Relaxed structures: CuAuSn8

Biaxial strain was applied to CuAuSn8 in the (010) plane. Positive strain is tensile. Indices refer to the conventional cell of the ordered crystal (C222). The atoms and the rest of the lattice relaxed, so that the only stress is the imposed one.

CuAuSn8 (C222), -0.8% biaxial strain in the (010) plane, relaxed in r2SCAN (VASP):
{"group": "C222", "cell": {"a": 6.357, "b": 12.089, "c": 6.383}, "sites": [["Au", "2c", 0, 0.5, 0.5], ["Cu", "2a", 0, 0, 0], ["Sn", "8l", 0.1673, 0.1311, 0.68], ["Sn", "8l", 0.1808, 0.3706, 0.165]]}

CuAuSn8 (C222), -0.8% biaxial strain in the (010) plane, relaxed in PBEsol (GPAW):
{"group": "C222", "cell": {"a": 6.379, "b": 11.74, "c": 6.392}, "sites": [["Au", "2c", 0, 0.5, 0.5], ["Cu", "2a", 0, 0, 0], ["Sn", "8l", 0.1607, 0.1298, 0.6785], ["Sn", "8l", 0.1748, 0.372, 0.163]]}

CuAuSn8 (C222), +0.8% biaxial strain in the (010) plane, relaxed in r2SCAN (VASP):
{"group": "C222", "cell": {"a": 6.46, "b": 11.839, "c": 6.486}, "sites": [["Au", "2c", 0, 0.5, 0.5], ["Cu", "2a", 0, 0, 0], ["Sn", "8l", 0.1628, 0.129, 0.6771], ["Sn", "8l", 0.1773, 0.3727, 0.1612]]}

CuAuSn8 (C222), +0.8% biaxial strain in the (010) plane, relaxed in PBEsol (GPAW):
{"group": "C222", "cell": {"a": 6.482, "b": 11.481, "c": 6.495}, "sites": [["Au", "2c", 0, 0.5, 0.5], ["Cu", "2a", 0, 0, 0], ["Sn", "8l", 0.1567, 0.1286, 0.6766], ["Sn", "8l", 0.1718, 0.374, 0.1604]]}

CuAuSn8 (C222), +1.6% biaxial strain in the (010) plane, relaxed in r2SCAN (VASP):
{"group": "C222", "cell": {"a": 6.511, "b": 11.692, "c": 6.538}, "sites": [["Au", "2c", 0, 0.5, 0.5], ["Cu", "2a", 0, 0, 0], ["Sn", "8l", 0.16, 0.1283, 0.6761], ["Sn", "8l", 0.1753, 0.3739, 0.1595]]}

CuAuSn8 (C222), +1.6% biaxial strain in the (010) plane, relaxed in PBEsol (GPAW):
{"group": "C222", "cell": {"a": 6.533, "b": 11.391, "c": 6.546}, "sites": [["Au", "2c", 0, 0.5, 0.5], ["Cu", "2a", 0, 0, 0], ["Sn", "8l", 0.1556, 0.1283, 0.6761], ["Sn", "8l", 0.171, 0.3747, 0.1598]]}

CuAuSn8 (C222), +1.6% biaxial strain in the (010) plane, other dimensions held, relaxed in r2SCAN (VASP):
{"group": "C222", "cell": {"a": 6.511, "b": 11.999, "c": 6.538}, "sites": [["Au", "2c", 0, 0.5, 0.5], ["Cu", "2a", 0, 0, 0], ["Sn", "8l", 0.1653, 0.1285, 0.6781], ["Sn", "8l", 0.1794, 0.373, 0.162]]}

CuAuSn8 (C222), +1.6% biaxial strain in the (010) plane, other dimensions held, relaxed in PBEsol (GPAW):
{"group": "C222", "cell": {"a": 6.533, "b": 11.584, "c": 6.546}, "sites": [["Au", "2c", 0, 0.5, 0.5], ["Cu", "2a", 0, 0, 0], ["Sn", "8l", 0.1577, 0.1278, 0.6765], ["Sn", "8l", 0.1727, 0.3747, 0.1603]]}
